Relaxed structures: KCl

The outermost plane of K on both faces of a (110) film of KCl was replaced by Na, Rb or Cs. The film has 8 atoms in its cell. They relaxed, at the in-plane lattice that an earlier step gave it.

A (110) film of KCl, about 9 Å thick, relaxed in PBE (GPAW):
8
Lattice="4.4917 0 0 0 6.3523 0 0 0 19.7706" pbc="T T F"
Cl 2.246 0 6.543
K 2.246 3.176 6.645
K 0 0 8.666
Cl 0 3.176 8.734
Cl 2.246 0 11.037
K 2.246 3.176 11.105
K 0 0 13.126
Cl 0 3.176 13.227

A (110) film of KCl, about 9 Å thick, with Na for the outermost K, relaxed in PBE (GPAW):
8
Lattice="4.4917 0 0 0 6.3523 0 0 0 19.6845" pbc="T T F"
Cl 2.246 0 6.68
Na 2.246 3.176 6.938
Cl 0 3.176 8.52
K 0 0 8.646
K 2.246 3.176 11.038
Cl 2.246 0 11.165
Na 0 0 12.747
Cl 0 3.176 13.005

A (110) film of KCl, about 9 Å thick, with Rb for the outermost K, relaxed in PBE (GPAW):
8
Lattice="4.4917 0 0 0 6.3523 0 0 0 19.6845" pbc="T T F"
Cl 2.246 0 6.442
Rb 2.246 3.176 6.436
K 0 0 8.625
Cl 0 3.176 8.732
Cl 2.246 0 10.952
K 2.246 3.176 11.06
Rb 0 0 13.248
Cl 0 3.176 13.242

A (110) film of KCl, about 9 Å thick, with Cs for the outermost K, relaxed in PBE (GPAW):
8
Lattice="4.4917 0 0 0 6.3523 0 0 0 19.6845" pbc="T T F"
Cs 2.246 3.176 6.163
Cl 2.246 0 6.483
K 0 0 8.692
Cl 0 3.176 8.699
Cl 2.246 0 10.985
K 2.246 3.176 10.993
Cl 0 3.176 13.201
Cs 0 0 13.522
